Relaxed structures: Sb2SeTe2

In Sb2SeTe2, one Te atom in 14 was replaced by P, S or Br. All runs used one cell of 35 atoms, in which the atoms and the lattice relaxed.

Sb2SeTe2 (R-3m), relaxed in r2SCAN+D3(BJ)-ATM (our DFT code):
{"group": "R-3m", "cell": {"a": 4.205, "c": 30.694}, "sites": [["Sb", "6c", 0, 0, 0.3915], ["Se", "3a", 0, 0, 0], ["Te", "6c", 0, 0, 0.2189]]}

P substituting for Te in Sb2SeTe2 (R-3m), 1 in 14, relaxed in r2SCAN+D3(BJ) (our DFT code):
{"group": "R3", "cell": {"a": 11.003, "c": 30.575}, "sites": [["P", "3a", 0, 0, 0.9394], ["Sb", "3a", 0, 0, 0.1086], ["Sb", "3a", 0, 0, 0.3219], ["Sb", "9b", 0.0443, 0.219, 0.9852], ["Sb", "9b", 0.0486, 0.2395, 0.7739], ["Sb", "9b", 0.1428, 0.7106, 0.1051], ["Sb", "9b", 0.1447, 0.7171, 0.3218], ["Se", "3a", 0, 0, 0.7135], ["Se", "9b", 0.0509, 0.2353, 0.3823], ["Se", "9b", 0.142, 0.7151, 0.7143], ["Te", "3a", 0, 0, 0.4966], ["Te", "9b", 0.0459, 0.2376, 0.1642], ["Te", "9b", 0.0525, 0.242, 0.5981], ["Te", "9b", 0.1415, 0.7154, 0.9312], ["Te", "9b", 0.1437, 0.7147, 0.4971]]}

P substituting for Te in Sb2SeTe2 (R-3m), 1 in 14, relaxed in rVV10 (our DFT code):
{"group": "R3", "cell": {"a": 11.262, "c": 30.494}, "sites": [["P", "3a", 0, 0, 0.0636], ["Sb", "3a", 0, 0, 0.6793], ["Sb", "3a", 0, 0, 0.8901], ["Sb", "9b", 0.0427, 0.8084, 0.5599], ["Sb", "9b", 0.0513, 0.8118, 0.3462], ["Sb", "9b", 0.1422, 0.4268, 0.8915], ["Sb", "9b", 0.1592, 0.4485, 0.6833], ["Se", "3a", 0, 0, 0.2864], ["Se", "9b", 0.0484, 0.8084, 0.952], ["Se", "9b", 0.148, 0.431, 0.2845], ["Te", "3a", 0, 0, 0.5006], ["Te", "9b", 0.0475, 0.8108, 0.167], ["Te", "9b", 0.0485, 0.8082, 0.7378], ["Te", "9b", 0.142, 0.4283, 0.5001], ["Te", "9b", 0.1438, 0.4249, 0.071]]}

P substituting for Te in Sb2SeTe2 (R-3m), 1 in 14, relaxed in r2SCAN+D3(BJ)-ATM (our DFT code):
{"group": "R3", "cell": {"a": 11.018, "c": 30.707}, "sites": [["P", "3a", 0, 0, 0.94], ["Sb", "3a", 0, 0, 0.1086], ["Sb", "3a", 0, 0, 0.322], ["Sb", "9b", 0.0443, 0.2189, 0.9855], ["Sb", "9b", 0.0486, 0.2395, 0.7738], ["Sb", "9b", 0.143, 0.7107, 0.1048], ["Sb", "9b", 0.1446, 0.717, 0.3219], ["Se", "3a", 0, 0, 0.7135], ["Se", "9b", 0.051, 0.2352, 0.3824], ["Se", "9b", 0.1422, 0.7154, 0.7143], ["Te", "3a", 0, 0, 0.4961], ["Te", "9b", 0.0459, 0.2377, 0.1638], ["Te", "9b", 0.0527, 0.2421, 0.5985], ["Te", "9b", 0.1414, 0.7153, 0.9316], ["Te", "9b", 0.1435, 0.7147, 0.4966]]}

P substituting for Te in Sb2SeTe2 (R-3m), 1 in 14, relaxed in LDA (CP2K):
{"group": "R3", "cell": {"a": 10.963, "c": 29.527}, "sites": [["P", "3a", 0, 0, 0.0636], ["Sb", "3a", 0, 0, 0.6789], ["Sb", "3a", 0, 0, 0.8914], ["Sb", "9b", 0.0435, 0.8084, 0.5601], ["Sb", "9b", 0.0515, 0.8116, 0.3456], ["Sb", "9b", 0.1414, 0.4273, 0.8923], ["Sb", "9b", 0.1582, 0.4474, 0.6823], ["Se", "3a", 0, 0, 0.2861], ["Se", "9b", 0.0486, 0.8087, 0.952], ["Se", "9b", 0.1455, 0.4306, 0.2849], ["Te", "3a", 0, 0, 0.5], ["Te", "9b", 0.0469, 0.8106, 0.1665], ["Te", "9b", 0.0488, 0.8081, 0.7383], ["Te", "9b", 0.1426, 0.4277, 0.4998], ["Te", "9b", 0.1437, 0.4247, 0.0715]]}

S substituting for Te in Sb2SeTe2 (R-3m), 1 in 14, relaxed in r2SCAN+D3(BJ) (our DFT code):
{"group": "R3", "cell": {"a": 11.059, "c": 30.489}, "sites": [["S", "3a", 0, 0, 0.054], ["Sb", "3a", 0, 0, 0.6785], ["Sb", "3a", 0, 0, 0.8934], ["Sb", "9b", 0.0479, 0.8103, 0.5607], ["Sb", "9b", 0.0497, 0.8109, 0.3462], ["Sb", "9b", 0.1436, 0.4309, 0.894], ["Sb", "9b", 0.1508, 0.4373, 0.6774], ["Se", "3a", 0, 0, 0.2854], ["Se", "9b", 0.0475, 0.808, 0.9525], ["Se", "9b", 0.14, 0.4312, 0.2867], ["Te", "3a", 0, 0, 0.5035], ["Te", "9b", 0.0462, 0.8107, 0.1701], ["Te", "9b", 0.0492, 0.8076, 0.7352], ["Te", "9b", 0.143, 0.4274, 0.5038], ["Te", "9b", 0.1431, 0.425, 0.0685]]}

S substituting for Te in Sb2SeTe2 (R-3m), 1 in 14, relaxed in rVV10 (our DFT code):
{"group": "R3", "cell": {"a": 11.326, "c": 30.242}, "sites": [["S", "3a", 0, 0, 0.0574], ["Sb", "3a", 0, 0, 0.6801], ["Sb", "3a", 0, 0, 0.8917], ["Sb", "9b", 0.0471, 0.8095, 0.5589], ["Sb", "9b", 0.0499, 0.8112, 0.3478], ["Sb", "9b", 0.1432, 0.4306, 0.8923], ["Sb", "9b", 0.1515, 0.4381, 0.6794], ["Se", "3a", 0, 0, 0.2857], ["Se", "9b", 0.0475, 0.8081, 0.9524], ["Se", "9b", 0.1394, 0.4309, 0.2868], ["Te", "3a", 0, 0, 0.5006], ["Te", "9b", 0.0462, 0.8113, 0.167], ["Te", "9b", 0.0493, 0.808, 0.738], ["Te", "9b", 0.1427, 0.4273, 0.5009], ["Te", "9b", 0.143, 0.4249, 0.0714]]}

S substituting for Te in Sb2SeTe2 (R-3m), 1 in 14, relaxed in r2SCAN+D3(BJ)-ATM (our DFT code):
{"group": "R3", "cell": {"a": 11.072, "c": 30.661}, "sites": [["S", "3a", 0, 0, 0.0895], ["Sb", "3a", 0, 0, 0.2493], ["Sb", "3a", 0, 0, 0.4647], ["Sb", "9b", 0.0459, 0.2356, 0.9153], ["Sb", "9b", 0.0469, 0.2294, 0.1325], ["Sb", "9b", 0.1439, 0.7148, 0.2485], ["Sb", "9b", 0.1443, 0.7164, 0.4635], ["Se", "3a", 0, 0, 0.8576], ["Se", "9b", 0.0421, 0.2355, 0.5228], ["Se", "9b", 0.1415, 0.7142, 0.857], ["Te", "3a", 0, 0, 0.6387], ["Te", "9b", 0.049, 0.2394, 0.3052], ["Te", "9b", 0.0515, 0.2417, 0.7416], ["Te", "9b", 0.1408, 0.7157, 0.075], ["Te", "9b", 0.1439, 0.7128, 0.6387]]}

S substituting for Te in Sb2SeTe2 (R-3m), 1 in 14, relaxed in LDA (CP2K):
{"group": "R3", "cell": {"a": 11.023, "c": 29.329}, "sites": [["S", "3a", 0, 0, 0.058], ["Sb", "3a", 0, 0, 0.6796], ["Sb", "3a", 0, 0, 0.8924], ["Sb", "9b", 0.0463, 0.8091, 0.5594], ["Sb", "9b", 0.0499, 0.8112, 0.3468], ["Sb", "9b", 0.1427, 0.4298, 0.893], ["Sb", "9b", 0.1508, 0.4376, 0.679], ["Se", "3a", 0, 0, 0.286], ["Se", "9b", 0.0478, 0.808, 0.9524], ["Se", "9b", 0.1397, 0.4303, 0.2867], ["Te", "3a", 0, 0, 0.4999], ["Te", "9b", 0.0462, 0.811, 0.1667], ["Te", "9b", 0.0493, 0.8081, 0.7384], ["Te", "9b", 0.1427, 0.4274, 0.5005], ["Te", "9b", 0.1429, 0.4249, 0.0717]]}

Br substituting for Te in Sb2SeTe2 (R-3m), 1 in 14, relaxed in r2SCAN+D3(BJ) (our DFT code):
{"group": "R3", "cell": {"a": 11.214, "c": 30.131}, "sites": [["Br", "3a", 0, 0, 0.3515], ["Sb", "3a", 0, 0, 0.1815], ["Sb", "3a", 0, 0, 0.9654], ["Sb", "9b", 0.0451, 0.808, 0.6312], ["Sb", "9b", 0.0483, 0.806, 0.8437], ["Sb", "9b", 0.1328, 0.4164, 0.9605], ["Sb", "9b", 0.1474, 0.4294, 0.1802], ["Se", "3a", 0, 0, 0.5708], ["Se", "9b", 0.0483, 0.8082, 0.2373], ["Se", "9b", 0.1333, 0.4271, 0.5745], ["Te", "3a", 0, 0, 0.7892], ["Te", "9b", 0.0477, 0.8115, 0.456], ["Te", "9b", 0.0487, 0.8096, 0.0201], ["Te", "9b", 0.1413, 0.429, 0.3533], ["Te", "9b", 0.1447, 0.4289, 0.7903]]}

Br substituting for Te in Sb2SeTe2 (R-3m), 1 in 14, relaxed in rVV10 (our DFT code):
{"group": "R3", "cell": {"a": 11.424, "c": 30.106}, "sites": [["Br", "3a", 0, 0, 0.9256], ["Sb", "3a", 0, 0, 0.5391], ["Sb", "3a", 0, 0, 0.7507], ["Sb", "9b", 0.0454, 0.8085, 0.2049], ["Sb", "9b", 0.0485, 0.8064, 0.4134], ["Sb", "9b", 0.1343, 0.4176, 0.5333], ["Sb", "9b", 0.147, 0.4303, 0.7494], ["Se", "3a", 0, 0, 0.1422], ["Se", "9b", 0.0481, 0.8087, 0.8092], ["Se", "9b", 0.1334, 0.4278, 0.146], ["Te", "3a", 0, 0, 0.3575], ["Te", "9b", 0.0479, 0.8124, 0.024], ["Te", "9b", 0.0489, 0.8092, 0.5951], ["Te", "9b", 0.1413, 0.4279, 0.9281], ["Te", "9b", 0.1445, 0.429, 0.3582]]}

Br substituting for Te in Sb2SeTe2 (R-3m), 1 in 14, relaxed in r2SCAN+D3(BJ)-ATM (our DFT code):
{"group": "R3", "cell": {"a": 11.222, "c": 30.292}, "sites": [["Br", "3a", 0, 0, 0.3512], ["Sb", "3a", 0, 0, 0.1817], ["Sb", "3a", 0, 0, 0.9653], ["Sb", "9b", 0.0452, 0.8081, 0.631], ["Sb", "9b", 0.0485, 0.8059, 0.8439], ["Sb", "9b", 0.1327, 0.4162, 0.9603], ["Sb", "9b", 0.1474, 0.4294, 0.1803], ["Se", "3a", 0, 0, 0.5707], ["Se", "9b", 0.0485, 0.8085, 0.2373], ["Se", "9b", 0.1331, 0.427, 0.5746], ["Te", "3a", 0, 0, 0.7897], ["Te", "9b", 0.0476, 0.8114, 0.4564], ["Te", "9b", 0.0485, 0.8095, 0.0197], ["Te", "9b", 0.1414, 0.429, 0.3529], ["Te", "9b", 0.1447, 0.4288, 0.7907]]}

Br substituting for Te in Sb2SeTe2 (R-3m), 1 in 14, relaxed in LDA (CP2K):
{"group": "R3", "cell": {"a": 11.121, "c": 29.162}, "sites": [["Br", "3a", 0, 0, 0.9318], ["Sb", "3a", 0, 0, 0.1059], ["Sb", "3a", 0, 0, 0.3193], ["Sb", "9b", 0.0499, 0.2369, 0.7737], ["Sb", "9b", 0.05, 0.2487, 0.9906], ["Sb", "9b", 0.14, 0.7145, 0.1091], ["Sb", "9b", 0.1418, 0.7119, 0.32], ["Se", "3a", 0, 0, 0.7145], ["Se", "9b", 0.0415, 0.2385, 0.3785], ["Se", "9b", 0.1415, 0.7145, 0.7145], ["Te", "3a", 0, 0, 0.4999], ["Te", "9b", 0.0461, 0.2384, 0.5953], ["Te", "9b", 0.0481, 0.2371, 0.1659], ["Te", "9b", 0.1428, 0.7154, 0.9285], ["Te", "9b", 0.1456, 0.7148, 0.5]]}
